Relaxed structures: AgIn

A uniaxial stress strained AgIn along [11-20]. Positive strain is tensile. The atoms and the rest of the lattice relaxed, so that the only stress is the imposed one.

AgIn (P-6m2), -2% uniaxial strain along [11-20], relaxed in PBEsol (VASP):
{"group": "Amm2", "cell": {"a": 4.54, "b": 3.127, "c": 5.62}, "sites": [["Ag", "2b", 0.5, 0, 0.668], ["In", "2a", 0, 0, 0.9986]]}

AgIn (P-6m2), -1% uniaxial strain along [11-20], relaxed in PBEsol (VASP):
{"group": "Amm2", "cell": {"a": 4.53, "b": 3.159, "c": 5.563}, "sites": [["Ag", "2b", 0.5, 0, 0.6674], ["In", "2a", 0, 0, 0.9993]]}

AgIn (P-6m2), +1% uniaxial strain along [11-20], relaxed in PBEsol (VASP):
{"group": "Amm2", "cell": {"a": 4.509, "b": 3.223, "c": 5.503}, "sites": [["Ag", "2b", 0.5, 0, 0.334], ["In", "2a", 0, 0, 0.9993]]}

AgIn (P-6m2), +2% uniaxial strain along [11-20], relaxed in PBEsol (VASP):
{"group": "Amm2", "cell": {"a": 4.499, "b": 3.255, "c": 5.476}, "sites": [["Ag", "2b", 0.5, 0, 0.3348], ["In", "2a", 0, 0, 0.9985]]}

AgIn (P-6m2), +2% uniaxial strain along [11-20], other dimensions held, relaxed in PBEsol (VASP):
{"group": "Amm2", "cell": {"a": 4.521, "b": 3.255, "c": 5.527}, "sites": [["Ag", "2b", 0.5, 0, 0.3344], ["In", "2a", 0, 0, 0.999]]}
